Relaxed structures: PbCd2Te3

One point defect at a time was put into PbCd2Te3: Pb-on-Cd antisite (site 1 of 4); Pb vacancy (site 2 of 2). The perfect cell has 36 atoms. Its lattice was held, and the atoms relaxed.

PbCd2Te3 (P1), relaxed in r2SCAN:
36
Lattice="3.9489 -6.8847 -0.4542 7.8977 0 -0.9084 5.3478 0 23.3044" pbc="T T T"
Te 6.162 -4.59 0.436
Te 6.162 0 0.436
Te 2.214 -2.295 0.89
Cd 6.49 -4.59 3.248
Cd 6.49 -0.001 3.248
Cd 2.541 -2.295 3.702
Te 9.251 -4.59 4.055
Te 5.302 -2.295 4.509
Te 1.353 -0.001 4.963
Pb 10.853 -2.296 6.418
Pb 6.904 -4.591 6.873
Pb 6.904 -0.001 6.873
Te 12.351 -4.59 7.837
Te 8.402 -2.296 8.291
Te 4.453 -0.001 8.745
Cd 12.674 -4.59 10.661
Cd 8.725 -2.295 11.115
Cd 4.776 0 11.569
Te 11.468 -2.295 11.777
Te 7.519 -4.59 12.231
Te 7.519 0 12.231
Cd 11.792 -2.294 14.605
Cd 7.843 -4.589 15.059
Cd 7.843 0 15.059
Te 13.22 -4.589 15.423
Te 9.271 -2.294 15.877
Te 5.322 0 16.332
Cd 13.542 -4.589 18.239
Cd 9.593 -2.294 18.693
Cd 5.644 0 19.147
Te 12.354 -2.295 19.506
Te 8.405 -4.589 19.96
Te 8.405 0 19.96
Pb 13.963 -4.59 21.867
Pb 10.014 -2.295 22.321
Pb 6.065 0 22.775

PbCd2Te3 (P1), relaxed in PBEsol:
36
Lattice="3.9021 -6.803 -0.4488 7.804 -0.0001 -0.8976 5.2794 -0.0001 22.9845" pbc="T T T"
Te 9.992 -6.802 -0.02
Te 6.09 -4.535 0.428
Te 2.188 -2.267 0.877
Cd 6.412 -4.537 3.203
Cd 6.412 -0.001 3.203
Cd 2.51 -2.269 3.651
Te 9.143 -4.537 4.029
Te 5.241 -2.269 4.478
Te 1.339 -0.001 4.927
Pb 10.716 -2.269 6.288
Pb 6.814 -4.537 6.737
Pb 6.814 -0.001 6.737
Te 12.199 -4.537 7.709
Te 8.297 -2.269 8.158
Te 4.395 -0.001 8.607
Cd 12.519 -4.536 10.494
Cd 8.617 -2.268 10.943
Cd 4.715 0 11.392
Te 11.329 -2.268 11.609
Te 7.427 -4.535 12.058
Te 7.427 0 12.058
Cd 11.65 -6.802 14.4
Cd 11.65 -2.267 14.4
Cd 7.748 -4.535 14.849
Te 13.062 -4.535 15.222
Te 9.16 -6.802 15.671
Te 9.16 -2.267 15.671
Cd 13.379 -4.535 18.002
Cd 9.477 -2.267 18.451
Cd 5.575 0 18.9
Te 12.208 -2.267 19.283
Te 8.306 -4.535 19.732
Te 8.306 0.001 19.732
Pb 13.791 -4.535 21.54
Pb 9.889 -6.802 21.989
Pb 9.889 -2.267 21.989

A neutral Pb-on-Cd antisite (site 1 of 4) in PbCd2Te3 (P1), 36-atom cell, relaxed in r2SCAN:
36
Lattice="3.9489 -6.8847 -0.4542 7.8977 0 -0.9084 5.3478 0 23.3044" pbc="T T T"
Te 10.071 -6.882 -0.28
Te 6.153 -4.589 0.428
Te 2.205 -2.293 0.882
Cd 6.492 -4.592 3.227
Pb 6.501 -0.003 3.265
Cd 2.543 -2.296 3.681
Te 9.175 -4.423 4.21
Te 5.225 -2.467 4.666
Te 1.574 -0.002 5.091
Pb 10.865 -2.297 6.454
Pb 6.916 -4.592 6.908
Pb 6.923 -0.002 6.966
Te 12.355 -4.607 7.883
Te 8.406 -2.282 8.338
Te 4.482 -0.002 8.789
Cd 12.674 -4.599 10.691
Cd 8.725 -2.286 11.145
Cd 4.789 0 11.598
Te 11.47 -2.295 11.781
Te 7.521 -4.59 12.235
Te 7.523 0 12.261
Cd 11.792 -6.884 14.619
Cd 11.789 -2.294 14.593
Cd 7.841 -4.589 15.047
Te 13.218 -4.585 15.403
Te 9.262 -6.884 15.858
Te 9.269 -2.299 15.857
Cd 13.531 -4.58 18.202
Cd 9.591 -6.883 18.655
Cd 9.582 -2.302 18.656
Te 12.351 -6.883 19.458
Te 12.341 -2.287 19.464
Te 8.393 -4.595 19.918
Pb 13.916 -4.538 21.785
Pb 10.051 -6.883 22.23
Pb 9.968 -2.342 22.24

A neutral Pb-on-Cd antisite (site 1 of 4) in PbCd2Te3 (P1), 36-atom cell, relaxed in PBEsol:
36
Lattice="3.9021 -6.803 -0.4488 7.804 -0.0001 -0.8976 5.2794 -0.0001 22.9845" pbc="T T T"
Te 9.961 -6.797 -0.239
Te 6.082 -4.531 0.409
Te 2.18 -2.262 0.858
Cd 6.409 -4.538 3.169
Pb 6.422 -0.005 3.256
Cd 2.508 -2.271 3.618
Te 9.056 -4.356 4.181
Te 5.153 -2.455 4.632
Te 1.57 -0.003 5.046
Pb 10.726 -2.271 6.326
Pb 6.824 -4.54 6.775
Pb 6.829 -0.004 6.817
Te 12.198 -4.557 7.752
Te 8.296 -2.254 8.201
Te 4.425 -0.004 8.646
Cd 12.517 -4.549 10.523
Cd 8.615 -2.258 10.972
Cd 4.731 -0.002 11.418
Te 11.33 -2.269 11.608
Te 7.429 -4.537 12.056
Te 7.431 -0.001 12.092
Cd 11.648 -2.267 14.385
Cd 7.746 -4.535 14.834
Cd 7.749 0 14.869
Te 13.062 -4.529 15.201
Te 9.16 -2.274 15.649
Te 5.249 0 16.1
Cd 13.371 -4.524 17.966
Cd 9.475 -6.8 18.414
Cd 9.469 -2.273 18.415
Te 12.208 -6.8 19.234
Te 12.198 -2.258 19.242
Te 8.296 -4.539 19.691
Pb 13.755 -4.493 21.463
Pb 9.916 -6.798 21.905
Pb 9.853 -2.299 21.912

A neutral Pb vacancy (site 2 of 2) in PbCd2Te3 (P1), 36-atom cell, relaxed in r2SCAN:
35
Lattice="3.9489 -6.8847 -0.4542 7.8977 0 -0.9084 5.3478 0 23.3044" pbc="T T T"
Te 10.147 -6.884 0.254
Te 6.168 -4.589 0.462
Te 2.219 -2.294 0.917
Cd 10.499 -6.884 3.317
Cd 6.496 -4.588 3.298
Cd 2.548 -2.295 3.753
Te 9.216 -4.502 4.194
Te 5.267 -2.381 4.647
Te 1.468 0.001 5.083
Pb 10.872 -2.295 6.608
Pb 6.921 -4.593 7.063
Te 12.157 -4.883 7.685
Te 8.211 -2.006 8.139
Te 4.767 0 8.535
Cd 12.65 -4.586 10.448
Cd 8.701 -2.301 10.903
Cd 4.743 -0.001 11.357
Te 11.453 -2.296 11.663
Te 7.504 -4.591 12.117
Te 7.507 -0.001 12.147
Cd 11.78 -2.294 14.499
Cd 7.831 -4.591 14.953
Cd 7.835 0 14.966
Te 13.217 -4.586 15.379
Te 9.268 -2.3 15.833
Te 5.315 0 16.287
Cd 13.547 -4.595 18.217
Cd 9.598 -2.289 18.672
Cd 5.632 0 19.127
Te 12.358 -2.298 19.503
Te 8.409 -4.586 19.957
Te 8.401 0 19.951
Pb 14.027 -4.676 21.959
Pb 9.928 -6.884 22.43
Pb 10.078 -2.206 22.414

A neutral Pb vacancy (site 2 of 2) in PbCd2Te3 (P1), 36-atom cell, relaxed in PBEsol:
35
Lattice="3.9021 -6.803 -0.4488 7.804 -0.0001 -0.8976 5.2794 -0.0001 22.9845" pbc="T T T"
Te 10.03 -6.799 0.286
Te 6.095 -4.531 0.47
Te 2.193 -2.265 0.919
Cd 10.376 -6.8 3.291
Cd 6.419 -4.53 3.269
Cd 2.519 -2.266 3.718
Te 9.108 -4.439 4.205
Te 5.369 -6.8 4.634
Te 5.207 -2.358 4.655
Pb 10.737 -2.272 6.5
Pb 6.834 -4.539 6.949
Te 11.946 -4.932 7.523
Te 8.046 -1.879 7.972
Te 4.816 -0.002 8.342
Cd 12.476 -4.56 10.25
Cd 8.574 -2.25 10.699
Cd 4.707 -0.003 11.142
Te 11.308 -2.271 11.444
Te 7.406 -4.538 11.893
Te 7.417 -0.003 11.994
Cd 11.634 -2.268 14.258
Cd 7.732 -4.539 14.707
Cd 7.743 -0.002 14.787
Te 13.065 -4.522 15.169
Te 9.163 -2.285 15.618
Te 5.237 -0.002 16.07
Cd 13.389 -4.538 17.981
Cd 9.458 -6.802 18.434
Cd 9.487 -2.264 18.43
Te 12.202 -6.802 19.273
Te 12.216 -2.274 19.293
Te 8.314 -4.528 19.742
Pb 13.856 -4.624 21.643
Pb 9.797 -6.8 22.11
Pb 9.954 -2.172 22.092
